Trigonal PbMg2S3 from first principles

PbMg2S3 was modelled from PbCd2S3 (P3m1; itself made from CdS by substitution) by replacing Cd by Mg.

Method
HSE06: hybrid DFT (VASP), gave the structure
r2SCAN: meta-GGA DFT (VASP), relaxed for itself
MACE-MPA-0: machine-learned potential, relaxed for itself
GLLB-SC: DFT with a model potential (GPAW), at the HSE06 geometry

Computing times, on virtual CPUs of a shared Intel Xeon server
Method | k-points | One run
HSE06 (VASP) | 5×5×2 | not given
r2SCAN (VASP) | 7×7×2 | not given
GLLB-SC (GPAW) | 7×7×2 | 43 s on 2 CPUs
MS0 (VASP) | 7×7×2 | not given
DD-PBE0 (VASP) | 4×4×1 | not given
MACE-MPA-0 | n/a | under 1 s on 1 CPU
One run is the wall time to compute the 6-atom cell from scratch, at fixed geometry with those k-points, plus any analysis of its bands, orbitals and charges, which differs between methods. One run of DD-PBE0 (VASP) leaves out the run for its permittivity. Semilocal runs correct the energies, forces and stresses of HSE06 (VASP) for a coarse k-mesh, and a single run's time leaves them out.

A machine-learned potential finds that this structure, once disturbed, distorts and gains at least 58 meV per atom. Spin-orbit coupling is left out of the properties listed below, though the crystal holds Pb. The formation energy's elemental references include the S8 molecule. The HSE06 k-mesh is coarse, which can put its gap about 0.05 eV off.

Structure
The crystal is trigonal (P3m1). Its primitive cell in POSCAR format:
PbMg2S3
1.0
4.0733 0 0
-2.0366 3.5276 0
0 0 10.9661
S Mg Pb
3 2 1
Direct
0 0 0.7498
0.6667 0.3333 0.4592
0.3333 0.6667 0.0453
0 0 0.978
0.6667 0.3333 0.6883
0.3333 0.6667 0.3294

Mg has 4 S at 2.45 to 2.51 Å; Pb has 4 S at 2.75 to 3.12 Å.

Properties
Property | Method and value
Band gap (eV) | HSE06 gives 2.18, r2SCAN gives 1.72, GLLB-SC gives 3.08
Formation energy (eV/atom) | HSE06 gives −1.105, r2SCAN gives −1.214, MACE-MPA-0 gives −1.032
Volume per atom (Å³) | HSE06 gives 26.26, r2SCAN gives 26.16, MACE-MPA-0 gives 26.98
Harmonic-mean electron mass (m_e) | HSE06 gives 0.689, r2SCAN gives 0.738, GLLB-SC gives 0.791
Harmonic-mean hole mass (m_e) | HSE06 gives 1.14, r2SCAN gives 1.19

In HSE06 the gap is indirect.

Stability
At 0 K, MACE-MPA-0 finds it unstable against strain.